Relaxed structures: Pb5Se2Te3

In Pb5Se2Te3, one Pb atom in 15 (next to 5 Se and 1 Te) was replaced by In or Au. All runs used one cell of 30 atoms, in which the atoms and the lattice relaxed.

Pb5Se2Te3 (Fmmm), relaxed in r2SCAN:
{"group": "Fmmm", "cell": {"a": 6.407, "b": 6.422, "c": 31.89}, "sites": [["Pb", "4b", 0, 0, 0.5], ["Pb", "8i", 0, 0, 0.1036], ["Pb", "8i", 0, 0, 0.2964], ["Se", "8i", 0, 0, 0.201], ["Te", "4a", 0, 0, 0], ["Te", "8i", 0, 0, 0.398]]}

Pb5Se2Te3 (Fmmm), relaxed in PBEsol:
{"group": "Fmmm", "cell": {"a": 6.32, "b": 6.336, "c": 31.462}, "sites": [["Pb", "4b", 0, 0, 0.5], ["Pb", "8i", 0, 0, 0.1035], ["Pb", "8i", 0, 0, 0.2965], ["Se", "8i", 0, 0, 0.2008], ["Te", "4a", 0, 0, 0], ["Te", "8i", 0, 0, 0.3982]]}

In substituting for Pb (next to 5 Se and 1 Te) in Pb5Se2Te3 (Fmmm), 1 in 15, relaxed in r2SCAN:
30
Lattice="4.5321 4.5321 0 4.5303 -9.0624 0 -2.266 -2.266 -15.8649" pbc="T T T"
Pb 0.003 -4.535 -15.854
Pb 4.527 -4.527 -15.854
Te 2.266 2.266 -15.822
Te 0 0 -12.679
Pb 2.266 -6.798 -12.579
Te -0.003 -4.529 -12.621
Te 4.533 -4.533 -12.621
Pb 2.265 -2.265 -12.579
Pb 2.266 2.266 -12.544
Se 2.266 -6.798 -9.486
Se 2.265 -2.265 -9.486
Pb 4.518 -4.519 -9.381
Pb 0 0 -9.374
Pb 4.544 -0.012 -9.381
Se 2.266 2.266 -9.357
Pb 2.244 -6.776 -6.456
Pb 2.286 -2.286 -6.456
In 2.266 2.266 -6.483
Se 4.521 -4.521 -6.376
Se 0 0 -6.389
Se 4.541 -0.009 -6.376
Te 2.266 2.266 -3.365
Pb 4.524 -4.523 -3.31
Pb 0 0 -3.31
Pb 4.539 -0.007 -3.31
Te 2.26 -2.26 -3.223
Te 6.802 -2.27 -3.223
Pb 2.266 2.266 -0.062
Te 4.534 -4.534 -0.008
Te 4.529 0.003 -0.008

In substituting for Pb (next to 5 Se and 1 Te) in Pb5Se2Te3 (Fmmm), 1 in 15, relaxed in PBEsol:
30
Lattice="4.4721 4.4721 0 4.4654 -8.9375 0 -2.2361 -2.2361 -15.658" pbc="T T T"
Pb 0 -4.472 -15.651
Pb 4.465 -4.465 -15.651
Te 2.236 2.236 -15.618
Te -0.004 -4.468 -12.461
Te 4.47 -4.47 -12.461
Te 0 0 -12.52
Pb 2.232 -6.704 -12.422
Pb 2.233 -2.233 -12.422
Pb 2.236 2.236 -12.354
Se 2.234 -6.706 -9.371
Se 2.231 -2.231 -9.371
Pb 4.455 -4.455 -9.268
Pb 0 0 -9.272
Pb 4.483 -0.011 -9.268
Se 2.236 2.236 -9.263
Pb 2.219 -6.691 -6.368
Pb 2.247 -2.247 -6.368
In 2.236 2.236 -6.391
Se 4.471 -4.471 -6.284
Se 0 0 -6.298
Se 4.467 0.005 -6.284
Pb 4.461 -4.461 -3.263
Pb 4.476 -0.004 -3.263
Te 2.236 2.236 -3.305
Te 2.229 -2.229 -3.176
Te 6.709 -2.236 -3.176
Pb 0 0 -3.241
Pb 2.236 2.236 -0.074
Te 4.47 -4.47 -0.004
Te 4.468 0.004 -0.004

Au substituting for Pb (next to 5 Se and 1 Te) in Pb5Se2Te3 (Fmmm), 1 in 15, relaxed in r2SCAN:
30
Lattice="4.5267 4.5267 0 4.5742 -9.101 0 -2.2634 -2.2634 -15.8229" pbc="T T T"
Pb 0.046 -4.573 -15.79
Pb 4.528 -4.528 -15.79
Pb 0 0 -15.702
Pb 2.263 2.263 -12.741
Te 0 0 -12.62
Pb 2.273 -6.8 -12.489
Te 4.573 -4.573 -12.545
Te 0.001 -4.528 -12.545
Pb 2.301 -2.301 -12.489
Se 2.317 -6.844 -9.463
Se 2.257 -2.257 -9.463
Pb 4.609 -4.609 -9.262
Pb 4.492 0.035 -9.262
Pb 0 0 -9.235
Se 2.263 2.263 -9.031
Au 2.263 2.263 -6.512
Pb 2.272 -6.798 -6.433
Pb 2.303 -2.303 -6.433
Se 0 0 -6.372
Se 4.382 -4.382 -6.341
Se 4.719 -0.192 -6.341
Te 2.263 2.263 -3.863
Pb 0 0 -3.468
Pb 4.561 -4.561 -3.379
Pb 4.54 -0.013 -3.379
Te 2.269 -2.269 -3.177
Te 6.832 -2.305 -3.177
Te 4.575 -4.575 -0.016
Te 0 0 -0.011
Te 4.526 0.001 -0.016

Au substituting for Pb (next to 5 Se and 1 Te) in Pb5Se2Te3 (Fmmm), 1 in 15, relaxed in PBEsol:
30
Lattice="4.4641 4.4641 0 4.4972 -8.9613 0 -2.2321 -2.2321 -15.5803" pbc="T T T"
Pb 0.029 -4.494 -15.535
Pb 4.468 -4.468 -15.535
Pb 0 0 -15.53
Pb 2.232 2.232 -12.471
Te -0.002 -4.462 -12.353
Te 4.499 -4.499 -12.353
Te 0 0 -12.444
Pb 2.239 -6.703 -12.325
Pb 2.258 -2.258 -12.325
Se 2.266 -6.73 -9.332
Se 2.232 -2.232 -9.332
Pb 4.51 -4.51 -9.129
Pb 0 0 -9.132
Pb 4.451 0.013 -9.129
Se 2.232 2.232 -8.941
Au 2.232 2.232 -6.428
Pb 2.248 -6.712 -6.323
Pb 2.249 -2.249 -6.323
Se 0 0 -6.271
Se 4.34 -4.34 -6.231
Se 4.621 -0.157 -6.231
Te 2.232 2.232 -3.784
Pb 0 0 -3.364
Pb 4.492 -4.492 -3.301
Pb 4.469 -0.005 -3.301
Te 6.726 -2.262 -3.118
Te 2.235 -2.235 -3.118
Te 4.501 -4.501 -0.023
Te 0 0 -0.001
Te 4.461 0.004 -0.023
